Relaxed structures: MnRhP4

Films of MnRhP4 with (110) faces were cut to different thicknesses. Each has the bulk's composition, and bare surfaces. Indices refer to the conventional cell of the ordered crystal (P2/m). The in-plane lattice was held at the bulk's, and all atoms relaxed.

The (110) surface of MnRhP4 (P2/m), 4.8 Å film, relaxed in LDA (doubtful):
12
Lattice="5.7121 0.0002 0 -0.002 5.7337 0 0 0 16.2814" pbc="T T F"
P 2.431 5.51 6.786
P 4.168 3.977 6.903
P 5.414 1.109 6.985
P 1.147 2.746 6.997
Rh 3.282 1.893 7.192
Mn 0.404 4.784 7.453
Mn 5.304 2.681 8.829
Rh 2.426 5.573 9.089
P 0.296 0.623 9.297
P 4.561 4.719 9.284
P 1.54 3.488 9.378
P 3.277 1.955 9.495

The (110) surface of MnRhP4 (P2/m), 7.3 Å film, relaxed in LDA (doubtful):
18
Lattice="5.7121 0.0002 0 -0.002 5.7337 0 0 0 18.704" pbc="T T F"
P 3.718 3.745 6.581
P 5.042 0.776 6.73
Rh 2.94 1.631 7.004
Mn 5.702 4.488 7
P 2.093 5.182 7.09
P 0.745 2.416 7.262
P 5.014 5.152 8.941
P 3.655 2.381 9.006
Rh 2.855 0.199 9.352
Mn 5.71 3.066 9.352
P 2.053 3.75 9.698
P 0.694 0.979 9.763
P 4.963 3.715 11.442
P 3.615 0.949 11.614
Mn 0.006 1.643 11.704
Rh 2.768 4.5 11.7
P 0.666 5.356 11.974
P 1.99 2.386 12.123

The (110) surface of MnRhP4 (P2/m), 9.7 Å film, spin-polarized, relaxed in LDA:
24
Lattice="5.7121 0.0002 0 -0.002 5.7337 0 0 0 21.1266" pbc="T T F"
P 3.703 3.698 6.579
P 5.035 0.719 6.748
Rh 2.931 1.577 6.988
P 2.074 5.148 7.049
Mn 5.69 4.432 7.066
P 0.746 2.366 7.25
P 3.654 2.372 8.964
P 5.027 5.153 8.992
Mn 0.018 3.035 9.343
Rh 2.852 0.198 9.397
P 2.077 3.755 9.698
P 0.685 0.986 9.811
P 5.023 3.811 11.316
P 3.631 1.042 11.429
Rh 2.856 4.599 11.73
Mn 5.69 1.763 11.783
P 0.679 5.378 12.135
P 2.054 2.425 12.163
P 4.962 2.432 13.876
Mn 0.018 0.365 14.06
Rh 2.777 3.22 14.139
P 3.632 5.383 14.077
P 0.672 4.079 14.379
P 2.005 1.099 14.548
